Relaxed structures: Nb2TaCN2

In Nb2TaCN2, one N atom in 10 (next to 2 Nb and 4 Ta) was replaced by P or S. All runs used one cell of 30 atoms, in which the atoms and the lattice relaxed.

P substituting for N (next to 2 Nb and 4 Ta) in Nb2TaCN2 (I4mm), 1 in 10, relaxed in r2SCAN (VASP):
{"group": "I4", "cell": {"a": 7.09, "c": 13.563}, "sites": [["C", "2a", 0, 0, 0.273], ["C", "8c", 0.0983, 0.6984, 0.7687], ["N", "2a", 0, 0, 0.5895], ["N", "8c", 0.0952, 0.6931, 0.0976], ["N", "8c", 0.1163, 0.7156, 0.4367], ["Nb", "2a", 0, 0, 0.1184], ["Nb", "2a", 0, 0, 0.753], ["Nb", "8c", 0.102, 0.7019, 0.2645], ["Nb", "8c", 0.1045, 0.7085, 0.6112], ["P", "2a", 0, 0, 0.9368], ["Ta", "2a", 0, 0, 0.4247], ["Ta", "8c", 0.095, 0.6678, 0.9225]]}

P substituting for N (next to 2 Nb and 4 Ta) in Nb2TaCN2 (I4mm), 1 in 10, relaxed in PBEsol (VASP):
{"group": "I4", "cell": {"a": 7.041, "c": 13.396}, "sites": [["C", "2a", 0, 0, 0.273], ["C", "8c", 0.0988, 0.6995, 0.7677], ["N", "2a", 0, 0, 0.5904], ["N", "8c", 0.0983, 0.7009, 0.0994], ["N", "8c", 0.118, 0.712, 0.4349], ["Nb", "2a", 0, 0, 0.1176], ["Nb", "2a", 0, 0, 0.7501], ["Nb", "8c", 0.0978, 0.7012, 0.6058], ["Nb", "8c", 0.1014, 0.7001, 0.2664], ["P", "2a", 0, 0, 0.9343], ["Ta", "2a", 0, 0, 0.4282], ["Ta", "8c", 0.1008, 0.6696, 0.9275]]}

S substituting for N (next to 2 Nb and 4 Ta) in Nb2TaCN2 (I4mm), 1 in 10, relaxed in r2SCAN (VASP):
{"group": "I4", "cell": {"a": 7.114, "c": 13.425}, "sites": [["C", "2a", 0, 0, 0.0754], ["C", "8c", 0.1021, 0.7042, 0.568], ["N", "2a", 0, 0, 0.3933], ["N", "8c", 0.1116, 0.7151, 0.8974], ["N", "8c", 0.1193, 0.7153, 0.2353], ["Nb", "2a", 0, 0, 0.5464], ["Nb", "2a", 0, 0, 0.9217], ["Nb", "8c", 0.0912, 0.6747, 0.4053], ["Nb", "8c", 0.0985, 0.6943, 0.0655], ["S", "2a", 0, 0, 0.7347], ["Ta", "2a", 0, 0, 0.2302], ["Ta", "8c", 0.0944, 0.6626, 0.7281]]}

S substituting for N (next to 2 Nb and 4 Ta) in Nb2TaCN2 (I4mm), 1 in 10, relaxed in PBEsol (VASP):
{"group": "I4", "cell": {"a": 7.044, "c": 13.357}, "sites": [["C", "2a", 0, 0, 0.2745], ["C", "8c", 0.1, 0.7018, 0.7681], ["N", "2a", 0, 0, 0.5905], ["N", "8c", 0.1034, 0.71, 0.0991], ["N", "8c", 0.1217, 0.7096, 0.4341], ["Nb", "2a", 0, 0, 0.1206], ["Nb", "2a", 0, 0, 0.7454], ["Nb", "8c", 0.0932, 0.6892, 0.6032], ["Nb", "8c", 0.1007, 0.6971, 0.2668], ["S", "2a", 0, 0, 0.9329], ["Ta", "2a", 0, 0, 0.4306], ["Ta", "8c", 0.1018, 0.6637, 0.9301]]}
